Crystal record: As8O8Te3S (P4/mmm)

As8O8Te3S was built from Bi2O2S (Pnnm) by replacing 75% of the S by Te in an ordered pattern, then replacing Bi by As.

The geometry is from PBEsol (VASP, 520 eV cutoff) under symmetry constraints. Single-point runs followed with the hybrid HSE06 (VASP).

Computing times, on virtual CPUs of a shared Intel Xeon server
Method | k-points | One run
PBEsol (VASP) | 6×6×3 | not given
r2SCAN (GPAW) | 6×6×3 | 19 min on 8 CPUs
HSE06 (VASP) | 6×6×4 | not given
One run is the wall time to compute the 20-atom cell from scratch, at fixed geometry with those k-points, plus any analysis of its bands, orbitals and charges, which differs between methods. HSE06 (VASP) takes its exact exchange from every second k-point along each axis.

A machine-learned potential finds that this structure, once disturbed, distorts and gains at least 261 meV per atom. The formation energy's elemental references include the S8 molecule. HSE06 tends to make a metal's bands too wide and its moments too large, so a GGA is often nearer to measurement. The density of states is a broadened average over interpolated bands, and can be 20% or more from the value at the Fermi level itself.

Property | Method and value
Formation energy (eV/atom) | PBEsol gives −0.519
Volume per atom (Å³) | PBEsol gives 14.93
Density of states within 0.4 eV of E_F (states/eV per atom) | PBEsol gives 0.12, HSE06 gives 0.06

It has no band gap in PBEsol, and the states at the Fermi level are mainly Te p and As p. It has none in HSE06 either. The machine-learned potential MACE-MPA-0 has no result, as it relaxes the crystal to another structure.

data_As8O8Te3S
_symmetry_space_group_name_H-M 'P4/mmm'
_symmetry_Int_Tables_number 123
_cell_length_a 5.106
_cell_length_b 5.106
_cell_length_c 11.453
_cell_angle_alpha 90
_cell_angle_beta 90
_cell_angle_gamma 90
loop_
_atom_site_label
_atom_site_fract_x
_atom_site_fract_y
_atom_site_fract_z
O1 0.2485 0.2485 0.2568
Te1 0 0.5 0
Te2 0.5 0.5 0.5
S1 0 0 0.5
As1 0 0.5 0.3541
As2 0.5 0.5 0.1578
As3 0 0 0.1644